Computed properties of MnFePt6 (P4/mmm)

MnFePt6 was built from MnFeNi6 (P4/mmm; itself made from Ni3Fe by substitution) by replacing Ni by Pt.

How was it computed?
The DFT code relaxed the cell in PBEsol, with the DFT code's soft PAW datasets, plane waves to 420 eV, Gaussian smearing of 0.1 eV. A copy was also relaxed with the machine-learned potential SevenNet-0.

Computing times, on virtual CPUs of a shared Intel Xeon (Granite Rapids) server
Method | k-points | One run
PBEsol | 10×10×5 | 84 s on 4 CPUs
SevenNet-0 | n/a | under 1 s on 1 CPU
One run is the wall time to compute the 8-atom cell from scratch, at fixed geometry with those k-points, plus any analysis of its bands, orbitals and charges, which differs between methods.

The density of states is a broadened average over interpolated bands, and can be 20% or more from the value at the Fermi level itself. The formation energy's elemental references include antiferromagnetic fcc Mn. Bulk MnFePt6 was computed with parallel spins. At its relaxed geometry under PBEsol, the lower of two antiparallel starts ends within 15 meV per magnetic atom, so the true order is left open.

Where are the atoms?
The crystal is tetragonal (P4/mmm). Its primitive cell in extended XYZ format, in Å:
8
Lattice="3.8664 0 0 0 3.8664 0 0 0 7.739" pbc="T T T"
Mn 0 0 0
Fe 0 0 3.869
Pt 0 1.933 1.956
Pt 1.933 1.933 0
Pt 1.933 0 1.956
Pt 0 1.933 5.783
Pt 1.933 1.933 3.869
Pt 1.933 0 5.783

What does the calculation predict?
Property | Method and value
Formation energy (eV/atom) | PBEsol gives −0.249, SevenNet-0 gives −0.216
Spin moment per atom (μB) | PBEsol gives 1.10
Volume per atom (Å³) | PBEsol gives 14.46, SevenNet-0 gives 14.95
Bulk modulus (GPa) | SevenNet-0 gives 217
Density of states at E_F (states/eV per atom) | PBEsol gives 0.78

It has no band gap in PBEsol, and the states at the Fermi level are mainly Pt d.

What is known of its stability?
At 0 K, SevenNet-0 finds no imaginary vibration in a supercell of 32 atoms.